Relaxed structures: Y2CdSe4

In Y2CdSe4, one Se atom in 16 was replaced by P, S or Cl. All runs used one cell of 28 atoms, in which the atoms and the lattice relaxed.

Y2CdSe4 (I41/amd), relaxed in PBEsol:
{"group": "I4_1/amd", "origin": 2, "cell": {"a": 8.215, "c": 11.602}, "sites": [["Cd", "4b", 0, 0.25, 0.375], ["Se", "16h", 0, 0.0127, 0.7561], ["Y", "8c", 0, 0, 0]]}

P substituting for Se in Y2CdSe4 (I41/amd), 1 in 16, spin-polarized, relaxed in PBEsol:
28
Lattice="0 5.7517 -5.7517 0.0209 5.803 5.803 11.6549 0.0208 0.0208" pbc="T T T"
Y 4.365 4.33 -4.307
Se 1.536 4.284 -4.24
Cd 8.749 2.911 -2.841
Se 1.536 1.512 -1.467
Se 4.291 4.271 -1.481
Se 7.385 7.278 -1.467
Y 4.365 1.445 -1.422
Y 1.468 4.334 -1.417
Y 10.215 7.273 -1.405
Se 10.279 4.431 -1.321
Se 1.39 7.164 -1.322
Cd 5.827 5.785 0.033
Se 4.477 1.401 1.401
Se 1.39 4.43 1.413
Se 10.301 7.2 1.448
Se 7.222 10.192 1.437
Y 7.316 1.462 1.462
Se 10.156 1.52 1.52
Se 7.385 4.285 1.526
Y 10.215 4.347 1.521
Y 1.481 7.258 1.506
Se 4.308 7.306 1.554
Cd 2.931 2.911 2.911
P 10.088 4.276 4.276
Se 4.477 4.423 4.423
Y 7.329 4.357 4.357
Se 7.222 7.189 4.44
Cd 11.564 5.685 5.685

S substituting for Se in Y2CdSe4 (I41/amd), 1 in 16, relaxed in PBEsol:
28
Lattice="0 5.7962 -5.7962 -0.0055 5.7904 5.7904 11.573 -0.0056 -0.0056" pbc="T T T"
Se 7.168 4.424 -4.412
Cd 8.692 2.915 -2.881
Y 1.421 4.336 -1.46
Se 4.252 4.268 -1.528
Se 7.31 7.322 -1.515
Y 10.135 7.286 -1.453
Se 7.168 1.384 -1.372
Se 1.381 7.17 -1.381
Se 10.179 4.447 -1.349
Cd 5.785 5.785 -0.011
Se 4.414 1.374 1.374
Se 1.381 4.415 1.374
Y 1.446 7.241 1.445
Se 10.193 7.174 1.378
Y 4.328 10.136 1.433
Y 7.239 1.455 1.455
Se 10.071 1.504 1.504
Se 7.31 4.281 1.526
Y 10.135 4.343 1.49
Se 4.27 7.311 1.515
Se 1.49 10.072 1.493
Cd 2.905 2.899 2.899
S 10.014 4.216 4.216
Y 4.328 7.229 4.34
Se 1.49 7.289 4.276
Se 4.448 4.407 4.407
Y 7.292 4.353 4.353
Cd 11.478 5.701 5.701

Cl substituting for Se in Y2CdSe4 (I41/amd), 1 in 16, relaxed in PBEsol:
28
Lattice="0 5.8219 -5.8219 -0.0063 5.8138 5.8138 11.5958 -0.0063 -0.0063" pbc="T T T"
Se 4.291 4.289 -1.533
Y 10.121 7.216 -1.453
Se 7.315 7.346 -1.545
Y 1.469 4.375 -1.447
Se 10.209 4.425 -1.397
Se 1.341 7.211 -1.417
Cd 5.799 5.822 0
Cd 0.292 0.284 0.284
Se 7.193 10.247 1.335
Se 4.391 1.358 1.358
Y 7.205 1.443 1.443
Se 1.341 4.405 1.389
Y 10.121 4.369 1.394
Y 1.442 7.23 1.408
Se 10.197 7.188 1.366
Se 10.037 1.546 1.546
Se 7.315 4.277 1.524
Se 4.263 7.334 1.512
Se 1.517 10.054 1.534
Y 4.359 10.161 1.452
Cd 2.912 2.897 2.897
Cd 8.661 8.715 2.893
Cl 10.001 4.217 4.217
Se 1.517 7.356 4.233
Y 7.175 4.341 4.341
Y 4.359 7.274 4.339
Se 4.399 4.432 4.432
Se 7.193 7.157 4.426
